Relaxed structures: BiAsSe2Te

In BiAsSe2Te, a fraction x of the Te atoms was replaced by S. Every composition used one cell of 20 atoms with 4 of these sites, and the atoms and the lattice relaxed.

BiAsSe2Te (C2/m), relaxed in rev-vdW-DF2 (VASP):
{"group": "C2/m", "cell": {"a": 7.067, "b": 4.08, "c": 19.219, "beta": 97.12}, "sites": [["As", "4i", 0.0468, 0.5, 0.6327], ["Bi", "4i", 0.0508, 0, 0.1536], ["Se", "4i", 0.1455, 0.5, 0.9325], ["Se", "4i", 0.1455, 0, 0.4378], ["Te", "4i", 0.2443, 0, 0.7295]]}

BiAsSe2S (C2/m), relaxed in rev-vdW-DF2 (VASP):
{"group": "C2/m", "cell": {"a": 6.812, "b": 3.932, "c": 18.764, "beta": 96.95}, "sites": [["As", "4i", 0.0516, 0.5, 0.6478], ["Bi", "4i", 0.0555, 0, 0.1654], ["S", "4i", 0.2454, 0, 0.7333], ["Se", "4i", 0.1412, 0, 0.4276], ["Se", "4i", 0.1421, 0.5, 0.9262]]}
